Relaxed structures: ZnIn2GeO6

One point defect at a time was put into ZnIn2GeO6: Zn vacancy; Ge-on-In antisite. The perfect cell has 40 atoms. Its lattice was held, and the atoms relaxed.

ZnIn2GeO6 (C2/m), relaxed in r2SCAN:
{"group": "C2/m", "cell": {"a": 9.453, "b": 5.374, "c": 5.137, "beta": 122.86}, "sites": [["Ge", "2c", 0, 0, 0.5], ["In", "4i", 0.2496, 0, 0.2109], ["O", "4i", 0.223, 0, 0.5787], ["O", "8j", 0.0778, 0.244, 0.8147], ["Zn", "2b", 0, 0.5, 0]]}

ZnIn2GeO6 (C2/m), relaxed in PBEsol:
{"group": "C2/m", "cell": {"a": 9.463, "b": 5.374, "c": 5.141, "beta": 122.75}, "sites": [["Ge", "2c", 0, 0, 0.5], ["In", "4i", 0.2492, 0, 0.2107], ["O", "4i", 0.2238, 0, 0.5797], ["O", "8j", 0.0782, 0.2448, 0.816], ["Zn", "2b", 0, 0.5, 0]]}

ZnIn2GeO6 (C2/m), relaxed in r2SCAN+SOC:
{"group": "C2/m", "cell": {"a": 9.45, "b": 5.375, "c": 5.135, "beta": 122.86}, "sites": [["Ge", "2c", 0, 0, 0.5], ["In", "4i", 0.2497, 0, 0.2109], ["O", "4i", 0.2231, 0, 0.5787], ["O", "8j", 0.0778, 0.244, 0.8147], ["Zn", "2b", 0, 0.5, 0]]}

A neutral Zn vacancy in ZnIn2GeO6 (C2/m), 40-atom cell, relaxed in r2SCAN:
{"group": "C2/m", "cell": {"a": 10.273, "b": 10.748, "c": 9.453, "beta": 122.86}, "sites": [["Ge", "4f", 0.25, 0.25, 0.5], ["Ge", "4i", 0.245, 0.5, 0.9868], ["In", "4i", 0.0989, 0, 0.258], ["In", "4i", 0.1153, 0.5, 0.2589], ["In", "8j", 0.1011, 0.2412, 0.7426], ["O", "4i", 0.2168, 0.5, 0.7728], ["O", "4i", 0.2201, 0, 0.798], ["O", "8j", 0.088, 0.3768, 0.9103], ["O", "8j", 0.0927, 0.3735, 0.4267], ["O", "8j", 0.0929, 0.1225, 0.9255], ["O", "8j", 0.0983, 0.1323, 0.4244], ["O", "8j", 0.2092, 0.2586, 0.2728], ["Zn", "2d", 0, 0.5, 0.5], ["Zn", "4g", 0, 0.2528, 0]]}

A neutral Zn vacancy in ZnIn2GeO6 (C2/m), 40-atom cell, relaxed in PBEsol:
{"group": "C2/m", "cell": {"a": 10.281, "b": 10.748, "c": 9.463, "beta": 122.75}, "sites": [["Ge", "4f", 0.25, 0.25, 0.5], ["Ge", "4i", 0.2453, 0.5, 0.9873], ["In", "4i", 0.0992, 0, 0.2581], ["In", "4i", 0.1144, 0.5, 0.2575], ["In", "8j", 0.1008, 0.2412, 0.7421], ["O", "4i", 0.2163, 0.5, 0.772], ["O", "4i", 0.2192, 0, 0.7968], ["O", "8j", 0.0876, 0.3764, 0.9102], ["O", "8j", 0.0919, 0.1227, 0.9246], ["O", "8j", 0.092, 0.374, 0.4258], ["O", "8j", 0.0978, 0.1318, 0.425], ["O", "8j", 0.2089, 0.2582, 0.272], ["Zn", "2d", 0, 0.5, 0.5], ["Zn", "4g", 0, 0.2527, 0]]}

A neutral Zn vacancy in ZnIn2GeO6 (C2/m), 40-atom cell, relaxed in r2SCAN+SOC:
{"group": "C2/m", "cell": {"a": 10.27, "b": 10.749, "c": 9.45, "beta": 122.86}, "sites": [["Ge", "4f", 0.25, 0.25, 0.5], ["Ge", "4i", 0.245, 0.5, 0.9867], ["In", "4i", 0.0988, 0, 0.2581], ["In", "4i", 0.1154, 0.5, 0.259], ["In", "8j", 0.101, 0.2413, 0.7426], ["O", "4i", 0.2168, 0.5, 0.7727], ["O", "4i", 0.2201, 0, 0.7981], ["O", "8j", 0.0879, 0.3769, 0.9102], ["O", "8j", 0.0928, 0.3736, 0.4268], ["O", "8j", 0.0929, 0.1225, 0.9255], ["O", "8j", 0.0982, 0.1324, 0.4243], ["O", "8j", 0.2092, 0.2587, 0.2727], ["Zn", "2d", 0, 0.5, 0.5], ["Zn", "4g", 0, 0.2528, 0]]}

A neutral Ge-on-In antisite in ZnIn2GeO6 (C2/m), 40-atom cell, relaxed in r2SCAN:
40
Lattice="-2.978 -5.3739 4.1852 -2.978 5.3739 4.1852 -3.496 0 -8.7824" pbc="T T T"
O -4.034 0 -5.114
O -4.213 -2.711 -3.889
O -4.213 2.711 -3.889
In -4.936 0 -3.297
O -6.807 -4.045 -3.142
O -6.726 -1.308 -3.106
O -6.726 1.308 -3.106
O -6.807 4.045 -3.142
Ge -7.862 0 -2.42
Ge -3.242 -2.67 -2.275
Ge -3.242 2.67 -2.275
O -4.453 -3.98 -1.642
O -4.438 -1.364 -1.636
O -4.438 1.364 -1.636
O -4.453 3.98 -1.642
In -6.223 -2.724 -1.494
In -6.223 2.724 -1.494
In -1.538 0 -1.302
O -6.929 0 -0.8
Zn -4.867 0 -0.225
O -2.525 0 0.516
In -7.986 0 0.954
In -3.234 -2.635 1.095
In -3.234 2.635 1.095
O -4.964 -3.974 1.208
O -4.964 3.974 1.208
O -5.004 -1.271 1.396
O -5.004 1.271 1.396
Ge -1.509 0 2.095
O -2.665 -4.077 2.639
O -2.665 4.077 2.639
Ge -4.361 0 2.695
O -2.865 -1.235 2.776
O -2.865 1.235 2.776
O -5.187 -2.839 3.522
O -5.187 2.839 3.522
Zn -7.361 0 3.985
Zn -3.158 -2.684 4.173
O -5.28 0 4.205
Zn -3.158 2.684 4.173

A neutral Ge-on-In antisite in ZnIn2GeO6 (C2/m), 40-atom cell, relaxed in PBEsol:
40
Lattice="-2.984 -5.3739 4.186 -2.984 5.3739 4.186 -3.509 0 -8.7884" pbc="T T T"
O -4.035 0 -5.114
O -4.232 -2.713 -3.897
O -4.232 2.713 -3.897
In -4.955 0 -3.304
O -6.813 -4.042 -3.148
O -6.738 -1.316 -3.117
O -6.738 1.316 -3.117
O -6.813 4.042 -3.148
Ge -7.893 0 -2.447
Ge -3.253 -2.667 -2.281
Ge -3.253 2.667 -2.281
O -4.468 -3.986 -1.643
O -4.457 -1.36 -1.637
O -4.457 1.36 -1.637
O -4.468 3.986 -1.643
In -6.237 -2.723 -1.496
In -6.237 2.723 -1.496
In -1.539 0 -1.3
O -6.948 0 -0.811
Zn -4.899 0 -0.227
O -2.531 0 0.516
In -8.005 0 0.943
In -3.247 -2.631 1.094
In -3.247 2.631 1.094
O -4.971 -3.98 1.206
O -4.971 3.98 1.206
O -5.013 -1.27 1.389
O -5.013 1.27 1.389
Ge -1.506 0 2.099
O -2.678 -4.071 2.64
O -2.678 4.071 2.64
Ge -4.369 0 2.707
O -2.87 -1.242 2.782
O -2.87 1.242 2.782
O -5.195 -2.84 3.526
O -5.195 2.84 3.526
Zn -7.371 0 3.985
Zn -3.171 -2.69 4.171
O -5.291 0 4.234
Zn -3.171 2.69 4.171

A neutral Ge-on-In antisite in ZnIn2GeO6 (C2/m), 40-atom cell, relaxed in r2SCAN+SOC:
40
Lattice="-2.9771 -5.3746 4.1839 -2.9771 5.3746 4.1839 -3.495 0 -8.7799" pbc="T T T"
O -4.032 0 -5.112
O -4.213 -2.711 -3.889
O -4.213 2.711 -3.889
In -4.934 0 -3.296
O -6.805 -4.045 -3.141
O -6.724 -1.308 -3.105
O -6.724 1.308 -3.105
O -6.805 4.045 -3.141
Ge -7.859 0 -2.417
Ge -3.241 -2.67 -2.275
Ge -3.241 2.67 -2.275
O -4.453 -3.98 -1.642
O -4.437 -1.365 -1.636
O -4.437 1.365 -1.636
O -4.453 3.98 -1.642
In -6.221 -2.724 -1.494
In -6.221 2.724 -1.494
In -1.537 0 -1.302
O -6.927 0 -0.8
Zn -4.86 0 -0.224
O -2.525 0 0.515
In -7.984 0 0.953
In -3.233 -2.636 1.096
In -3.233 2.636 1.096
O -4.962 -3.975 1.207
O -4.962 3.975 1.207
O -5.002 -1.271 1.395
O -5.002 1.271 1.395
Ge -1.508 0 2.095
O -2.664 -4.078 2.639
O -2.664 4.078 2.639
Ge -4.36 0 2.694
O -2.864 -1.235 2.776
O -2.864 1.235 2.776
O -5.185 -2.839 3.521
O -5.185 2.839 3.521
Zn -7.361 0 3.983
Zn -3.155 -2.684 4.172
O -5.281 0 4.202
Zn -3.155 2.684 4.172
